Relaxed structures from a DFT study of SiGe (F-43m) with B on 3.12% of the Si sites (7.3×10²⁰ cm⁻³); ordered alloy, periodic array of neutral dopants, at the undoped r2SCAN lattice

They can include metastable forms, forms that only their symmetry keeps from distorting, and reference structures, such as a clean host or a free molecule. Many lattices were held, and may come from another functional.

A doped cell (1 B, 32 Ge and 31 Si atoms), relaxed in r2SCAN on the undoped crystal's lattice:
64
Lattice="11.0936 0 0 0 11.0936 0 0 0 11.0936" pbc="T T T"
Ge 0.007 0.005 0
Ge 5.559 0.022 0.018
Ge 2.797 2.781 0.015
Ge 8.323 2.774 0.007
Ge 11.076 5.539 0.019
Ge 5.552 5.552 0.012
Ge 2.776 8.321 0
Ge 8.317 8.304 0.016
Si 1.395 1.394 1.389
Si 6.924 1.433 1.431
Si 4.208 4.147 1.429
Si 9.664 4.173 1.43
Si 1.387 6.931 1.387
Si 6.953 6.893 1.432
Si 4.168 9.71 1.387
Si 9.709 9.707 1.385
Ge 2.796 0.019 2.777
Ge 8.324 0.009 2.769
Ge 11.089 2.776 2.772
Ge 2.786 5.549 2.77
Ge 5.55 8.313 2.772
Ge 11.078 8.302 2.777
Ge 5.695 2.919 2.914
Ge 8.179 5.405 2.914
Si 4.208 1.435 4.144
Si 9.662 6.892 4.143
Si 9.664 1.433 4.17
Si 1.389 4.164 4.16
B 6.936 4.162 4.159
Si 4.207 6.891 4.173
Si 1.389 9.708 4.158
Si 6.936 9.711 4.159
Ge 8.179 2.918 5.401
Ge 5.692 5.406 5.403
Ge 5.55 0.015 5.545
Ge 11.076 0.022 5.537
Ge 2.785 2.776 5.545
Ge 11.082 5.551 5.544
Ge 2.795 8.304 5.54
Ge 8.322 8.314 5.545
Si 1.388 1.391 6.927
Si 6.952 1.433 6.889
Si 9.664 4.147 6.887
Si 4.207 4.176 6.887
Si 1.391 6.932 6.928
Si 6.922 6.891 6.887
Si 4.168 9.708 6.929
Si 9.707 9.71 6.928
Ge 2.777 0.002 8.317
Ge 8.319 0.019 8.301
Ge 5.55 2.775 8.309
Ge 11.079 2.782 8.298
Ge 2.794 5.543 8.301
Ge 8.323 5.549 8.31
Ge 0.002 8.32 8.318
Ge 5.556 8.303 8.3
Si 4.168 1.39 9.706
Si 9.708 1.392 9.703
Si 1.39 4.161 9.706
Si 6.936 4.163 9.707
Si 4.166 6.932 9.704
Si 9.707 6.931 9.709
Si 1.39 9.708 9.705
Si 6.936 9.709 9.705
